Relaxed structures: Ru2PtNi

Biaxial strain was applied to Ru2PtNi in the (100) plane. Positive strain is tensile. Indices refer to the conventional cell of the ordered crystal (Cmmm). On the tetragonal axes of the simpler crystal in which Ni and Pt aren't told apart, (100) is of the type {100}. The atoms and the rest of the lattice relaxed, so that the only stress is the imposed one.

Ru2PtNi (Cmmm), relaxed in r2SCAN (our DFT code):
{"group": "Cmmm", "cell": {"a": 5.253, "b": 7.652, "c": 2.655}, "sites": [["Ni", "2d", 0, 0, 0.5], ["Pt", "2c", 0, 0.5, 0.5], ["Ru", "4e", 0.25, 0.25, 0]]}

Ru2PtNi (Cmmm), relaxed in PBEsol (our DFT code):
{"group": "Cmmm", "cell": {"a": 5.234, "b": 7.607, "c": 2.644}, "sites": [["Ni", "2d", 0, 0, 0.5], ["Pt", "2c", 0, 0.5, 0.5], ["Ru", "4e", 0.25, 0.25, 0]]}

Ru2PtNi (Cmmm), relaxed in AM05 (VASP):
{"group": "Cmmm", "cell": {"a": 5.212, "b": 7.593, "c": 2.633}, "sites": [["Ni", "2d", 0, 0, 0.5], ["Pt", "2c", 0, 0.5, 0.5], ["Ru", "4e", 0.25, 0.25, 0]]}

Ru2PtNi (Cmmm), relaxed in vdW-DF3-opt2 (Quantum ESPRESSO):
{"group": "Cmmm", "cell": {"a": 5.262, "b": 7.65, "c": 2.659}, "sites": [["Ni", "2d", 0, 0, 0.5], ["Pt", "2c", 0, 0.5, 0.5], ["Ru", "4e", 0.25, 0.25, 0]]}

Ru2PtNi (Cmmm), relaxed in LAK (VASP):
{"group": "Cmmm", "cell": {"a": 5.324, "b": 7.782, "c": 2.69}, "sites": [["Ni", "2d", 0, 0, 0.5], ["Pt", "2c", 0, 0.5, 0.5], ["Ru", "4e", 0.25, 0.25, 0]]}

Ru2PtNi (Cmmm), relaxed in HSE03 (our DFT code):
{"group": "Cmmm", "cell": {"a": 5.241, "b": 7.64, "c": 2.633}, "sites": [["Ni", "2d", 0, 0, 0.5], ["Pt", "2c", 0, 0.5, 0.5], ["Ru", "4e", 0.25, 0.25, 0]]}

Ru2PtNi (Cmmm), relaxed in HSE06 (our DFT code):
{"group": "Cmmm", "cell": {"a": 5.239, "b": 7.639, "c": 2.627}, "sites": [["Ni", "2d", 0, 0, 0.5], ["Pt", "2c", 0, 0.5, 0.5], ["Ru", "4e", 0.25, 0.25, 0]]}

Ru2PtNi (Cmmm), relaxed in LDA (SIESTA):
{"group": "Cmmm", "cell": {"a": 5.204, "b": 7.548, "c": 2.631}, "sites": [["Ni", "2d", 0, 0, 0.5], ["Pt", "2c", 0, 0.5, 0.5], ["Ru", "4e", 0.25, 0.25, 0]]}

Ru2PtNi (Cmmm), +0.8% biaxial strain in the (100) plane, relaxed in r2SCAN (our DFT code):
{"group": "Cmmm", "cell": {"a": 5.213, "b": 7.713, "c": 2.676}, "sites": [["Ni", "2d", 0, 0, 0.5], ["Pt", "2c", 0, 0.5, 0.5], ["Ru", "4e", 0.25, 0.25, 0]]}

Ru2PtNi (Cmmm), +0.8% biaxial strain in the (100) plane, relaxed in PBEsol (our DFT code):
{"group": "Cmmm", "cell": {"a": 5.196, "b": 7.668, "c": 2.666}, "sites": [["Ni", "2d", 0, 0, 0.5], ["Pt", "2c", 0, 0.5, 0.5], ["Ru", "4e", 0.25, 0.25, 0]]}

Ru2PtNi (Cmmm), +0.8% biaxial strain in the (100) plane, relaxed in AM05 (VASP):
{"group": "Cmmm", "cell": {"a": 5.174, "b": 7.653, "c": 2.654}, "sites": [["Ni", "2d", 0, 0, 0.5], ["Pt", "2c", 0, 0.5, 0.5], ["Ru", "4e", 0.25, 0.25, 0]]}

Ru2PtNi (Cmmm), +0.8% biaxial strain in the (100) plane, relaxed in vdW-DF3-opt2 (Quantum ESPRESSO):
{"group": "Cmmm", "cell": {"a": 5.223, "b": 7.712, "c": 2.681}, "sites": [["Ni", "2d", 0, 0, 0.5], ["Pt", "2c", 0, 0.5, 0.5], ["Ru", "4e", 0.25, 0.25, 0]]}

Ru2PtNi (Cmmm), +0.8% biaxial strain in the (100) plane, relaxed in LAK (VASP):
{"group": "Cmmm", "cell": {"a": 5.284, "b": 7.844, "c": 2.712}, "sites": [["Ni", "2d", 0, 0, 0.5], ["Pt", "2c", 0, 0.5, 0.5], ["Ru", "4e", 0.25, 0.25, 0]]}

Ru2PtNi (Cmmm), +0.8% biaxial strain in the (100) plane, relaxed in HSE03 (our DFT code):
{"group": "Cmmm", "cell": {"a": 5.202, "b": 7.701, "c": 2.654}, "sites": [["Ni", "2d", 0, 0, 0.5], ["Pt", "2c", 0, 0.5, 0.5], ["Ru", "4e", 0.25, 0.25, 0]]}

Ru2PtNi (Cmmm), +0.8% biaxial strain in the (100) plane, relaxed in HSE06 (our DFT code):
{"group": "Cmmm", "cell": {"a": 5.2, "b": 7.699, "c": 2.648}, "sites": [["Ni", "2d", 0, 0, 0.5], ["Pt", "2c", 0, 0.5, 0.5], ["Ru", "4e", 0.25, 0.25, 0]]}

Ru2PtNi (Cmmm), +0.8% biaxial strain in the (100) plane, relaxed in LDA (SIESTA):
{"group": "Cmmm", "cell": {"a": 5.165, "b": 7.608, "c": 2.652}, "sites": [["Ni", "2d", 0, 0, 0.5], ["Pt", "2c", 0, 0.5, 0.5], ["Ru", "4e", 0.25, 0.25, 0]]}

Ru2PtNi (Cmmm), +1.6% biaxial strain in the (100) plane, relaxed in r2SCAN (our DFT code):
{"group": "Cmmm", "cell": {"a": 5.177, "b": 7.774, "c": 2.697}, "sites": [["Ni", "2d", 0, 0, 0.5], ["Pt", "2c", 0, 0.5, 0.5], ["Ru", "4e", 0.25, 0.25, 0]]}

Ru2PtNi (Cmmm), +1.6% biaxial strain in the (100) plane, relaxed in PBEsol (our DFT code):
{"group": "Cmmm", "cell": {"a": 5.161, "b": 7.729, "c": 2.687}, "sites": [["Ni", "2d", 0, 0, 0.5], ["Pt", "2c", 0, 0.5, 0.5], ["Ru", "4e", 0.25, 0.25, 0]]}

Ru2PtNi (Cmmm), +1.6% biaxial strain in the (100) plane, relaxed in AM05 (VASP):
{"group": "Cmmm", "cell": {"a": 5.139, "b": 7.714, "c": 2.675}, "sites": [["Ni", "2d", 0, 0, 0.5], ["Pt", "2c", 0, 0.5, 0.5], ["Ru", "4e", 0.25, 0.25, 0]]}

Ru2PtNi (Cmmm), +1.6% biaxial strain in the (100) plane, relaxed in vdW-DF3-opt2 (Quantum ESPRESSO):
{"group": "Cmmm", "cell": {"a": 5.187, "b": 7.773, "c": 2.702}, "sites": [["Ni", "2d", 0, 0, 0.5], ["Pt", "2c", 0, 0.5, 0.5], ["Ru", "4e", 0.25, 0.25, 0]]}

Ru2PtNi (Cmmm), +1.6% biaxial strain in the (100) plane, relaxed in LAK (VASP):
{"group": "Cmmm", "cell": {"a": 5.248, "b": 7.906, "c": 2.733}, "sites": [["Ni", "2d", 0, 0, 0.5], ["Pt", "2c", 0, 0.5, 0.5], ["Ru", "4e", 0.25, 0.25, 0]]}

Ru2PtNi (Cmmm), +1.6% biaxial strain in the (100) plane, relaxed in HSE03 (our DFT code):
{"group": "Cmmm", "cell": {"a": 5.164, "b": 7.762, "c": 2.675}, "sites": [["Ni", "2d", 0, 0, 0.5], ["Pt", "2c", 0, 0.5, 0.5], ["Ru", "4e", 0.25, 0.25, 0]]}

Ru2PtNi (Cmmm), +1.6% biaxial strain in the (100) plane, relaxed in HSE06 (our DFT code):
{"group": "Cmmm", "cell": {"a": 5.161, "b": 7.76, "c": 2.669}, "sites": [["Ni", "2d", 0, 0, 0.5], ["Pt", "2c", 0, 0.5, 0.5], ["Ru", "4e", 0.25, 0.25, 0]]}

Ru2PtNi (Cmmm), +1.6% biaxial strain in the (100) plane, relaxed in LDA (SIESTA):
{"group": "Cmmm", "cell": {"a": 5.13, "b": 7.668, "c": 2.673}, "sites": [["Ni", "2d", 0, 0, 0.5], ["Pt", "2c", 0, 0.5, 0.5], ["Ru", "4e", 0.25, 0.25, 0]]}

Ru2PtNi (Cmmm), +2.4% biaxial strain in the (100) plane, relaxed in r2SCAN (our DFT code):
{"group": "Cmmm", "cell": {"a": 5.144, "b": 7.835, "c": 2.719}, "sites": [["Ni", "2d", 0, 0, 0.5], ["Pt", "2c", 0, 0.5, 0.5], ["Ru", "4e", 0.25, 0.25, 0]]}

Ru2PtNi (Cmmm), +2.4% biaxial strain in the (100) plane, relaxed in PBEsol (our DFT code):
{"group": "Cmmm", "cell": {"a": 5.129, "b": 7.79, "c": 2.708}, "sites": [["Ni", "2d", 0, 0, 0.5], ["Pt", "2c", 0, 0.5, 0.5], ["Ru", "4e", 0.25, 0.25, 0]]}

Ru2PtNi (Cmmm), +2.4% biaxial strain in the (100) plane, relaxed in AM05 (VASP):
{"group": "Cmmm", "cell": {"a": 5.106, "b": 7.775, "c": 2.696}, "sites": [["Ni", "2d", 0, 0, 0.5], ["Pt", "2c", 0, 0.5, 0.5], ["Ru", "4e", 0.25, 0.25, 0]]}

Ru2PtNi (Cmmm), +2.4% biaxial strain in the (100) plane, relaxed in vdW-DF3-opt2 (Quantum ESPRESSO):
{"group": "Cmmm", "cell": {"a": 5.155, "b": 7.834, "c": 2.723}, "sites": [["Ni", "2d", 0, 0, 0.5], ["Pt", "2c", 0, 0.5, 0.5], ["Ru", "4e", 0.25, 0.25, 0]]}

Ru2PtNi (Cmmm), +2.4% biaxial strain in the (100) plane, relaxed in LAK (VASP):
{"group": "Cmmm", "cell": {"a": 5.214, "b": 7.968, "c": 2.755}, "sites": [["Ni", "2d", 0, 0, 0.5], ["Pt", "2c", 0, 0.5, 0.5], ["Ru", "4e", 0.25, 0.25, 0]]}

Ru2PtNi (Cmmm), +2.4% biaxial strain in the (100) plane, relaxed in HSE03 (our DFT code):
{"group": "Cmmm", "cell": {"a": 5.126, "b": 7.823, "c": 2.696}, "sites": [["Ni", "2d", 0, 0, 0.5], ["Pt", "2c", 0, 0.5, 0.5], ["Ru", "4e", 0.25, 0.25, 0]]}

Ru2PtNi (Cmmm), +2.4% biaxial strain in the (100) plane, relaxed in HSE06 (our DFT code):
{"group": "Cmmm", "cell": {"a": 5.123, "b": 7.822, "c": 2.69}, "sites": [["Ni", "2d", 0, 0, 0.5], ["Pt", "2c", 0, 0.5, 0.5], ["Ru", "4e", 0.25, 0.25, 0]]}

Ru2PtNi (Cmmm), +2.4% biaxial strain in the (100) plane, relaxed in LDA (SIESTA):
{"group": "Cmmm", "cell": {"a": 5.097, "b": 7.729, "c": 2.694}, "sites": [["Ni", "2d", 0, 0, 0.5], ["Pt", "2c", 0, 0.5, 0.5], ["Ru", "4e", 0.25, 0.25, 0]]}

Ru2PtNi (Cmmm), +2.4% biaxial strain in the (100) plane, other dimensions held, relaxed in r2SCAN (our DFT code):
{"group": "Cmmm", "cell": {"a": 5.253, "b": 7.835, "c": 2.719}, "sites": [["Ni", "2d", 0, 0, 0.5], ["Pt", "2c", 0, 0.5, 0.5], ["Ru", "4e", 0.25, 0.25, 0]]}

Ru2PtNi (Cmmm), +2.4% biaxial strain in the (100) plane, other dimensions held, relaxed in PBEsol (our DFT code):
{"group": "Cmmm", "cell": {"a": 5.234, "b": 7.79, "c": 2.708}, "sites": [["Ni", "2d", 0, 0, 0.5], ["Pt", "2c", 0, 0.5, 0.5], ["Ru", "4e", 0.25, 0.25, 0]]}

Ru2PtNi (Cmmm), +2.4% biaxial strain in the (100) plane, other dimensions held, relaxed in AM05 (VASP):
{"group": "Cmmm", "cell": {"a": 5.212, "b": 7.775, "c": 2.696}, "sites": [["Ni", "2d", 0, 0, 0.5], ["Pt", "2c", 0, 0.5, 0.5], ["Ru", "4e", 0.25, 0.25, 0]]}

Ru2PtNi (Cmmm), +2.4% biaxial strain in the (100) plane, other dimensions held, relaxed in vdW-DF3-opt2 (Quantum ESPRESSO):
{"group": "Cmmm", "cell": {"a": 5.262, "b": 7.834, "c": 2.723}, "sites": [["Ni", "2d", 0, 0, 0.5], ["Pt", "2c", 0, 0.5, 0.5], ["Ru", "4e", 0.25, 0.25, 0]]}

Ru2PtNi (Cmmm), +2.4% biaxial strain in the (100) plane, other dimensions held, relaxed in LAK (VASP):
{"group": "Cmmm", "cell": {"a": 5.324, "b": 7.968, "c": 2.755}, "sites": [["Ni", "2d", 0, 0, 0.5], ["Pt", "2c", 0, 0.5, 0.5], ["Ru", "4e", 0.25, 0.25, 0]]}

Ru2PtNi (Cmmm), +2.4% biaxial strain in the (100) plane, other dimensions held, relaxed in HSE03 (our DFT code):
{"group": "Cmmm", "cell": {"a": 5.241, "b": 7.823, "c": 2.696}, "sites": [["Ni", "2d", 0, 0, 0.5], ["Pt", "2c", 0, 0.5, 0.5], ["Ru", "4e", 0.25, 0.25, 0]]}

Ru2PtNi (Cmmm), +2.4% biaxial strain in the (100) plane, other dimensions held, relaxed in HSE06 (our DFT code):
{"group": "Cmmm", "cell": {"a": 5.239, "b": 7.822, "c": 2.69}, "sites": [["Ni", "2d", 0, 0, 0.5], ["Pt", "2c", 0, 0.5, 0.5], ["Ru", "4e", 0.25, 0.25, 0]]}

Ru2PtNi (Cmmm), +2.4% biaxial strain in the (100) plane, other dimensions held, relaxed in LDA (SIESTA):
{"group": "Cmmm", "cell": {"a": 5.205, "b": 7.729, "c": 2.694}, "sites": [["Ni", "2d", 0, 0, 0.5], ["Pt", "2c", 0, 0.5, 0.5], ["Ru", "4e", 0.25, 0.25, 0]]}
